Crystal record: Ca2PSb2 (Immm)

Ca2PSb2 was modelled from Ba2BiSb2 (Immm) by replacing Ba by Ca, then replacing Bi by P.

Method
The DFT code relaxed the cell in r2SCAN, with the DFT code's soft PAW datasets, plane waves to 500 eV, Gaussian smearing of 0.1 eV. A copy was also relaxed with the hybrid HSE06, PBEsol and the machine-learned potential MACE-MPA-0.

Computing times, on virtual CPUs of a shared AMD EPYC server
Method | k-points | One run
r2SCAN | 10×10×10 | 88 s on 1 CPU
PBEsol | 10×10×10 | 57 s on 1 CPU
r2SCAN+SOC | 10×10×10 | 82 s on 2 CPUs
HSE06 | 8×8×8 | 36 s on 8 CPUs
MACE-MPA-0 | n/a | under 1 s on 1 CPU
One run is the wall time to compute the 5-atom cell from scratch, at fixed geometry with those k-points, plus any analysis of its bands, orbitals and charges, which differs between methods.

A machine-learned potential finds that this structure, once disturbed, distorts and gains at least 16 meV per atom. The formation energy's elemental references include orthorhombic P. HSE06 tends to make a metal's bands too wide and its moments too large, so a GGA is often nearer to measurement. The density of states is a broadened average over interpolated bands, and can be 20% or more from the value at the Fermi level itself.

Structure
The crystal is orthorhombic (Immm). Its primitive cell in extended XYZ format, in Å:
5
Lattice="4.4494 -3.9352 -1.8706 4.4494 3.9352 1.8706 -4.4494 -3.9352 1.8706" pbc="T T T"
Sb 0 -2.223 0
Sb 0 -5.647 0
Ca 2.298 0 0
Ca 6.601 0 0
P 0 0 1.871

Properties
Property | r2SCAN | HSE06 | PBEsol | MACE-MPA-0
Formation energy (eV/atom) | −0.828 | −0.759 | −0.766 | −0.715
Volume per atom (Å³) | 26.20 | 26.10 | 25.21 | 26.26
Bulk modulus (GPa) | n/a | n/a | 52 | 49
Density of states at E_F (states/eV per atom) | 0.24 | 0.20 | 0.27 | n/a
Highest phonon at Γ (cm⁻¹) | 254 | 259 | 258 | 214

It has no band gap in r2SCAN, and the states at the Fermi level are mainly Sb p. It has none in HSE06 either.

Stability
At 0 K, r2SCAN finds no imaginary vibration at the zone centre, though MACE-MPA-0 finds it unstable, with imaginary vibration in a supercell of 40 atoms (down to 31i cm⁻¹).